Relaxed structures: MnCr2Se4

One point defect at a time was put into MnCr2Se4: Mn vacancy; Se interstitial. The perfect cell has 28 atoms. Its lattice was held, and the atoms relaxed.

A neutral Mn vacancy in MnCr2Se4 (P-1), 28-atom cell, spin-polarized, relaxed in PBEsol:
{"group": "P-1", "cell": {"a": 6.899, "b": 8.47, "c": 9.405, "alpha": 76.18, "beta": 83.95, "gamma": 76.15}, "sites": [["Cr", "2i", 0.073, 0.4326, 0.1937], ["Cr", "2i", 0.1797, 0.3165, 0.5451], ["Cr", "2i", 0.3284, 0.174, 0.9518], ["Cr", "2i", 0.434, 0.0631, 0.2959], ["Mn", "1h", 0.5, 0.5, 0.5], ["Mn", "2i", 0.2455, 0.7542, 0.7542], ["Se", "2i", 0.0367, 0.6953, 0.9905], ["Se", "2i", 0.078, 0.1682, 0.3808], ["Se", "2i", 0.1714, 0.5819, 0.3648], ["Se", "2i", 0.207, 0.0609, 0.7601], ["Se", "2i", 0.2884, 0.4385, 0.743], ["Se", "2i", 0.3234, 0.9189, 0.1317], ["Se", "2i", 0.4267, 0.3285, 0.1136], ["Se", "2i", 0.4558, 0.8097, 0.511]]}

A neutral Se interstitial in MnCr2Se4 (P-1), 28-atom cell, spin-polarized, relaxed in PBEsol:
29
Lattice="3.6897 -1.8291 5.5347 -6.5536 -5.3657 0.0676 2.8482 -7.0939 -5.4791" pbc="T T T"
Mn -3.625 -12.407 -5.299
Cr -1.076 -8.65 -3.709
Se -3.518 -9.191 -2.942
Se 3.361 -7.204 -2.85
Se 0.513 -7.043 -2.554
Se -0.27 -10.612 -2.379
Se -1.88 -7.138 -2.036
Cr 4.072 -9.064 -1.377
Cr -2.478 -10.753 -1.29
Se -4.724 -7.159 -0.061
Mn 0.003 -7.053 -0.086
Se 1.857 -8.987 -0.031
Se 1.972 -5.377 0.045
Se 1.953 -12.433 0.091
Mn -0.023 -10.875 0.103
Mn 0.048 -3.621 0.113
Se -1.788 -5.233 0.247
Se 4.625 -7.205 0.254
Se -1.813 -1.793 0.28
Se -1.724 -8.962 0.468
Cr -3.853 -5.34 1.576
Cr 2.575 -3.503 1.618
Cr 2.443 -7.367 1.771
Se 0.085 -6.932 2.452
Se 0.294 -3.621 2.602
Cr -1.312 -8.995 2.944
Se 3.4 -5.404 3.079
Se -3.044 -7.104 3.176
Cr 1.167 -5.351 4.119
